Relaxed structures: Pb3Se2Te

Biaxial strain was applied to Pb3Se2Te in the (100) plane. Positive strain is tensile. Indices refer to the conventional cell of the ordered crystal (C2/c). On the cubic axes of the simpler crystal in which Se and Te aren't told apart, (100) is of the type {111}. The atoms and the rest of the lattice relaxed, so that the only stress is the imposed one.

Pb3Se2Te (C2/c), -0.8% biaxial strain in the (100) plane, relaxed in PBE (VASP):
{"group": "C2/c", "cell": {"a": 7.805, "b": 13.36, "c": 7.698, "beta": 109.2}, "sites": [["Pb", "4d", 0.25, 0.25, 0.5], ["Pb", "8f", 0.2343, 0.4111, 0.9992], ["Se", "4e", 0, 0.2446, 0.75], ["Se", "4e", 0, 0.4154, 0.25], ["Te", "4e", 0, 0.0783, 0.25]]}

Pb3Se2Te (C2/c), -1.6% biaxial strain in the (100) plane, relaxed in PBE (VASP):
{"group": "C2/c", "cell": {"a": 7.856, "b": 13.252, "c": 7.636, "beta": 108.91}, "sites": [["Pb", "4d", 0.25, 0.25, 0.5], ["Pb", "8f", 0.234, 0.4112, 0.9984], ["Se", "4e", 0, 0.2447, 0.75], ["Se", "4e", 0, 0.4156, 0.25], ["Te", "4e", 0, 0.0782, 0.25]]}

Pb3Se2Te (C2/c), -2.4% biaxial strain in the (100) plane, relaxed in PBE (VASP):
{"group": "C2/c", "cell": {"a": 7.907, "b": 13.144, "c": 7.574, "beta": 108.62}, "sites": [["Pb", "4d", 0.25, 0.25, 0.5], ["Pb", "8f", 0.2336, 0.4112, 0.9976], ["Se", "4e", 0, 0.2447, 0.75], ["Se", "4e", 0, 0.4158, 0.25], ["Te", "4e", 0, 0.0781, 0.25]]}

Pb3Se2Te (C2/c), -2.4% biaxial strain in the (100) plane, other dimensions held, relaxed in PBE (VASP):
{"group": "C2/c", "cell": {"a": 7.735, "b": 13.144, "c": 7.574, "beta": 109.06}, "sites": [["Pb", "4d", 0.25, 0.25, 0.5], ["Pb", "8f", 0.2332, 0.4111, 0.9972], ["Se", "4e", 0, 0.2437, 0.75], ["Se", "4e", 0, 0.4154, 0.25], ["Te", "4e", 0, 0.0777, 0.25]]}
